Relaxed structures: B3N2As

In B3N2As, every As atom was replaced by P or Sb. Each began in the structure of B3N2As, and the atoms and the lattice relaxed within its symmetry.

B3N2As (I-4m2), relaxed in PBE (Quantum ESPRESSO):
{"group": "I-4m2", "cell": {"a": 2.853, "c": 12.221}, "sites": [["As", "2d", 0, 0.5, 0.75], ["B", "2a", 0, 0, 0], ["B", "4e", 0, 0, 0.3607], ["N", "4f", 0, 0.5, 0.0698]]}

B3N2P (I-4m2), relaxed in PBE (Quantum ESPRESSO):
{"group": "I-4m2", "cell": {"a": 2.789, "c": 11.92}, "sites": [["B", "2a", 0, 0, 0], ["B", "4e", 0, 0, 0.3547], ["N", "4f", 0, 0.5, 0.0724], ["P", "2d", 0, 0.5, 0.75]]}
